Relaxed structures: RbSbF3Br

Films of RbSbF3Br with (010) faces were cut to different thicknesses. Each has the bulk's composition, and bare surfaces. The in-plane lattice was held at the bulk's, and all atoms relaxed.

The (010) surface of RbSbF3Br (P-1), 6.8 Å film, relaxed in HSE06:
12
Lattice="9.0504 0.004 0 -0.7548 4.5258 0 0 0 18.2017" pbc="T T F"
Sb 8.998 0.089 6.668
F 7.012 0.038 6.797
F 8.014 2.702 6.998
Br 1.914 3.858 7.066
Rb 5.016 1.981 7.877
F -0.01 0.439 8.556
F 5.309 4.342 9.646
Rb 0.282 2.801 10.325
Br 3.384 0.924 11.136
F 6.335 2.084 11.204
F 8.092 0.222 11.405
Sb 6.106 0.172 11.534

The (010) surface of RbSbF3Br (P-1), 6.8 Å film, relaxed in PBEsol:
12
Lattice="8.9729 0.0002 0 -0.7507 4.3545 0 0 0 18.2017" pbc="T T F"
Sb 8.935 0.14 6.704
F 6.928 0.014 6.772
F 7.948 2.534 6.995
Br 1.89 3.65 7.132
Rb 4.988 1.888 7.85
F -0.037 0.426 8.622
F 5.288 4.173 9.58
Rb 0.263 2.71 10.352
Br 3.361 0.949 11.07
F 6.275 2.065 11.207
F 8.046 0.231 11.43
Sb 6.039 0.104 11.498

The (010) surface of RbSbF3Br (P-1), 6.8 Å film, relaxed in r2SCAN:
12
Lattice="8.9751 -0.0329 0 -0.767 4.4262 0 0 0 18.2017" pbc="T T F"
Sb 8.916 0.067 6.715
F 6.926 0.009 6.811
F 7.884 2.579 7.079
Br 1.871 3.648 7.153
Rb 4.985 1.897 7.883
F -0.039 0.449 8.606
F 5.275 4.202 9.596
Rb 0.25 2.755 10.318
Br 3.364 1.004 11.049
F 6.326 2.04 11.123
F 8.051 0.184 11.391
Sb 6.061 0.125 11.487

The (010) surface of RbSbF3Br (P-1), 13.6 Å film, relaxed in HSE06:
24
Lattice="9.0504 0.004 0 -0.7548 4.5258 0 0 0 25.0162" pbc="T T F"
F 6.926 0.074 6.526
Sb 8.915 0.13 6.486
F 7.923 2.741 6.801
Br 1.805 3.911 6.988
Rb 4.967 2.013 7.65
F 8.859 0.465 8.381
F 5.097 4.328 9.363
Rb -0.055 2.786 10.151
F 6.077 2.011 10.699
Br 2.884 1 11.045
Sb 5.877 0.164 11.291
F 7.848 0.18 11.345
F 0.855 2.468 13.672
Sb 2.825 2.483 13.725
Br 5.819 1.647 13.972
F 2.626 0.636 14.317
Rb 8.003 4.387 14.866
F 2.851 2.845 15.653
F -0.156 2.182 16.635
Rb 3.735 0.634 17.366
Br 6.143 3.262 18.028
F 0.025 4.432 18.215
Sb -0.213 2.517 18.53
F 1.776 2.573 18.491

The (010) surface of RbSbF3Br (P-1), 13.6 Å film, relaxed in PBEsol:
24
Lattice="8.9729 0.0002 0 -0.7507 4.3545 0 0 0 25.0162" pbc="T T F"
Sb 8.872 0.094 6.712
F 6.115 4.321 6.672
F 7.868 2.487 6.988
Br 1.796 3.593 7.24
Rb 4.964 1.844 7.792
F 8.773 0.36 8.634
F 5.148 4.097 9.463
Rb -0.037 2.618 10.369
F 6.117 1.929 10.836
Br 2.996 0.967 10.996
Sb 5.851 0.052 11.418
F 7.845 0.115 11.626
F 0.782 2.428 13.39
Sb 2.776 2.491 13.598
Br 5.631 1.577 14.02
F 2.51 0.614 14.18
Rb 7.913 4.28 14.648
F 2.728 2.8 15.553
F -0.146 2.183 16.382
Rb 3.663 0.699 17.224
Br 6.08 3.305 17.776
F 0.759 0.056 18.028
Sb -0.245 2.449 18.304
F 1.761 2.576 18.344

The (010) surface of RbSbF3Br (P-1), 13.6 Å film, relaxed in r2SCAN:
24
Lattice="8.9751 -0.0329 0 -0.767 4.4262 0 0 0 25.0162" pbc="T T F"
Sb 8.892 0.03 6.713
F 6.134 4.395 6.7
F 7.841 2.539 7.061
Br 1.819 3.589 7.237
Rb 4.973 1.85 7.808
F 8.816 0.359 8.61
F 5.206 4.142 9.466
Rb -0.04 2.671 10.336
F 6.129 1.908 10.819
Br 2.963 0.973 10.962
Sb 5.88 0.049 11.397
F 7.855 0.094 11.591
F 0.765 2.457 13.425
Sb 2.739 2.502 13.619
Br 5.656 1.579 14.054
F 2.491 0.643 14.197
Rb 7.893 4.307 14.68
F 2.646 2.836 15.55
F -0.196 2.193 16.406
Rb 3.647 0.701 17.208
Br 6.034 3.389 17.779
F 0.778 0.013 17.955
Sb -0.272 2.522 18.303
F 1.719 2.582 18.316

The (010) surface of RbSbF3Br (P-1), 20.4 Å film, relaxed in HSE06:
36
Lattice="9.0504 0.004 0 -0.7548 4.5258 0 0 0 31.8307" pbc="T T F"
F 6.95 0.061 6.511
Sb 8.94 0.116 6.478
F 7.943 2.728 6.793
Br 1.829 3.885 6.961
Rb 4.993 1.996 7.623
F 8.886 0.45 8.374
F 5.178 4.316 9.343
Rb -0.043 2.78 10.151
F 6.14 1.997 10.686
Br 2.95 1.043 10.892
Sb 5.888 0.155 11.268
F 7.86 0.153 11.416
F 0.802 2.503 13.341
Sb 2.765 2.514 13.562
Br 5.707 1.645 13.944
F 2.517 0.664 14.127
Rb 7.964 4.41 14.609
F 2.626 2.854 15.492
F -0.324 2.181 16.339
Rb 3.388 0.628 17.222
F -0.215 4.37 17.704
Br 5.645 3.393 17.887
Sb 8.587 2.524 18.269
F 1.5 2.531 18.489
F 4.247 0.36 20.415
Sb 6.219 0.358 20.563
Br -0.648 3.991 20.939
F 5.212 3.041 21.144
Rb 2.345 2.254 21.679
F 6.174 0.722 22.488
F 3.221 0.062 23.457
Rb 6.359 3.042 24.207
Br 0.473 1.149 24.869
F 3.409 2.31 25.037
F 5.157 0.452 25.32
Sb 3.167 0.396 25.353

The (010) surface of RbSbF3Br (P-1), 20.4 Å film, relaxed in PBEsol:
36
Lattice="8.9729 0.0002 0 -0.7507 4.3545 0 0 0 31.8307" pbc="T T F"
F 6.86 0.017 6.682
Sb 8.866 0.144 6.722
F 7.863 2.538 7.001
Br 1.79 3.644 7.246
Rb 4.955 1.889 7.797
F 8.766 0.408 8.645
F 5.134 4.138 9.473
Rb -0.065 2.654 10.379
F 6.087 1.962 10.87
Br 2.979 1.005 10.979
Sb 5.817 0.078 11.429
F 7.811 0.141 11.639
F 0.754 2.401 13.317
Sb 2.737 2.468 13.599
F 2.465 0.58 14.148
Br 5.576 1.552 14.062
Rb 7.893 4.239 14.592
F 2.586 2.741 15.56
F -0.307 2.101 16.271
Rb 3.359 0.603 17.239
F -0.185 4.262 17.683
Br 5.676 3.291 17.769
Sb 8.515 2.374 18.232
F 1.526 2.441 18.513
F 4.192 0.348 20.192
Sb 6.186 0.41 20.402
Br 8.274 3.838 20.852
F 5.165 2.881 20.961
Rb 2.344 2.188 21.452
F 6.119 0.704 22.358
F 3.237 0.08 23.186
Rb 6.297 2.953 24.034
Br 0.489 1.198 24.585
F 3.39 2.305 24.83
Sb 3.137 0.344 25.108
F 5.143 0.471 25.149

The (010) surface of RbSbF3Br (P-1), 20.4 Å film, relaxed in r2SCAN:
36
Lattice="8.9751 -0.0329 0 -0.767 4.4262 0 0 0 31.8307" pbc="T T F"
F 6.885 -0.015 6.709
Sb 8.876 0.044 6.718
F 7.824 2.555 7.067
Br 1.802 3.602 7.239
Rb 4.959 1.864 7.814
F 8.803 0.373 8.615
F 5.195 4.155 9.475
Rb -0.063 2.68 10.338
F 6.109 1.915 10.845
Br 2.954 0.987 10.943
Sb 5.854 0.053 11.407
F 7.828 0.094 11.607
F 0.741 2.429 13.343
Sb 2.706 2.475 13.609
Br 5.606 1.542 14.087
F 2.447 0.609 14.162
Rb 7.872 4.26 14.618
F 2.527 2.783 15.543
F -0.265 2.128 16.287
Rb 3.365 0.618 17.213
Br 5.631 3.336 17.744
F -0.185 4.302 17.668
Sb 8.531 2.403 18.221
F 1.521 2.482 18.488
F 4.176 0.357 20.224
Sb 6.15 0.399 20.424
Br 8.283 3.891 20.888
F 5.128 2.962 20.986
Rb 2.325 2.23 21.493
F 6.042 0.722 22.356
F 3.202 0.078 23.215
Rb 6.279 3.014 24.016
Br 0.46 1.308 24.592
F 3.413 2.323 24.764
Sb 3.128 0.407 25.113
F 5.119 0.466 25.122
